Sc4Ni (I4/m)

This crystal was derived from Sc4Co (I4/m) by replacing Co by Ni.

How was it computed?
VASP relaxed the cell in r2SCAN, with PBE PAW potentials (Sc_sv, Ni), a 450 eV cutoff, Gaussian smearing of 0.1 eV. That geometry also served for all-electron WC (FLEUR). A copy was also relaxed with PBEsol (VASP) and the machine-learned potential PET-OMat-S.

Computing times, on virtual CPUs of a shared Intel Xeon server
Method | k-points | One run
r2SCAN (VASP) | 11×11×11 | not given
PBEsol (VASP) | 11×11×11 | not given
WC (FLEUR) | 11×11×11 | 6 min on 2 CPUs
PET-OMat-S | n/a | under 1 s on 1 CPU
One run is the wall time to compute the 5-atom cell from scratch, at fixed geometry with those k-points, plus any analysis of its bands, orbitals and charges, which differs between methods.

The properties listed below are for a state with no moment on Ni. The density of states is a broadened average over interpolated bands, and can be 20% or more from the value at the Fermi level itself.

Where are the atoms?
The crystal is tetragonal (I4/m). Its primitive cell in POSCAR format:
Sc4Ni
1.0
-4.0229 4.0229 1.6382
4.0229 -4.0229 1.6382
4.0229 4.0229 -1.6382
Sc Ni
4 1
Direct
0.2399 0.424 0.664
0.7601 0.576 0.336
0.576 0.2399 0.8159
0.424 0.7601 0.1841
0 0 0

What is known of its stability?
At 0 K, PET-OMat-S finds it unstable against strain.

What does the calculation predict?
Property | Method and value
Formation energy (eV/atom) | r2SCAN gives −0.171, PBEsol gives −0.176, PET-OMat-S gives −0.168
Volume per atom (Å³) | r2SCAN gives 21.21, PBEsol gives 20.25, PET-OMat-S gives 21.16
Density of states at E_F (states/eV per atom) | r2SCAN gives 1.16, PBEsol gives 1.25, WC gives 1.31

It has no band gap in r2SCAN, and the states at the Fermi level are mainly Sc d.